Magnetic moments of Ba2FeReO6 (I4/mmm)

The starting structure is Materials Project mp-31756.

VASP relaxed the atoms and the lattice in PBE+U, with PBE PAW potentials (O, Fe_pv, Ba_sv_GW, Re), a 520 eV cutoff, Gaussian smearing of 0.05 eV, U = 5.3 eV on Fe d and 5×5×5 k-points along the computed cell's own vectors. r2SCAN was run once at that geometry, with no U, from the same starting spins. The spins are collinear and spin–orbit coupling is left out, so no moment has an orbital part. An atom's moment is the part within a sphere round it, so the atoms' moments needn't add up to the cell's. In a test, such moments on V to Ni lay typically 0.2 to 0.4 μB from measured ordered moments. In a test, a search of spin orders like the one below ended with antiparallel spins for three in four known antiferromagnets, and with parallel ones for seven in eight ferromagnets.

Computing times, on virtual CPUs of a shared server
Method | k-points | Work | Runs | Total CPU time
PBE+U (VASP) | 5×5×5 | 1 cell of 10 atoms, relaxed | 19 | 11 h
r2SCAN (VASP) | 5×5×5 | 1 cell of 10 atoms, fixed geometry | 1 | 3.5 h
A total includes any relaxation, mostly from another method's geometry, and further runs for band edges, spin states, other properties or references, whose cells and meshes can differ.

In a metal, r2SCAN tends to overstate moments. The PBE+U formation energy is against the pure elements, each relaxed by the same method but with no U on Fe. It includes the fitted corrections of Wang et al. (2021) that the Materials Project uses: −0.687 eV for each O and −2.256 eV for each Fe. In a test on known compounds, such values lay typically 0.05 eV per atom from measured enthalpies, and over 0.18 in one case of ten. It doesn't show whether the crystal is stable against other compounds.

The crystal is tetragonal (I4/mmm). Its 10-atom cell in fractional coordinates:
a, b, c = 5.784, 5.841, 5.784 Å; α, β, γ = 59.67°, 60.66°, 59.67°
O 0.7394 0.2581 0.7438
O 0.2527 0.7449 0.257
O 0.2617 0.7358 0.7347
O 0.2617 0.2671 0.7347
O 0.7304 0.2671 0.266
O 0.7304 0.7358 0.266
Fe 0.9961 0.0015 0.0004
Ba 0.2461 0.2515 0.2504
Ba 0.7461 0.7515 0.7504
Re 0.4961 0.5015 0.5004

Spin moments in μB, in the same order of atoms:
PBE+U: 0.00 0.00 0.00 0.00 0.00 0.00 3.73 −0.01 −0.01 −0.68
r2SCAN: 0.05 0.05 0.03 0.03 0.03 0.03 3.81 −0.01 −0.01 −0.96

Net spin moment of the 10-atom cell: PBE+U gives 3.00 μB, r2SCAN gives 3.00 μB
Formation energy: PBE+U gives −2.558 eV/atom
Volume: PBE+U gives 13.82 Å³ per atom

In PBE+U the state given has antiparallel spins that don't cancel, and no gap or one of under 0.1 eV. Its spins started with sizes of 5 μB on Fe and 1 μB on Re. The crystal was first relaxed from a start with parallel spins, and two other patterns of signs were then tried at that geometry. The first state was taken further. The nearest other had antiparallel spins that cancel, and lay 55 meV per atom of Fe or Re above it. An order that wasn't tried may lie lower. While the symmetry was kept, the lowest of these states had partly filled d levels and no gap. So it was relaxed again with no symmetry, which lets the d orbitals fill otherwise. That lowered it by 41 meV per atom, and gave the structure and values here. The orders weren't compared again. Any distortions of under 0.02 Å were then averaged out. The crystal started in the space group Fm-3m and ended in I4/mmm. That change may belong to this one state at 0 K, and need not be seen in a sample.

The measured saturation moment per atom is 0.3 μB (quoted by Plumb et al., 2013; it includes the orbital moment), while PBE+U gives 0.30 μB.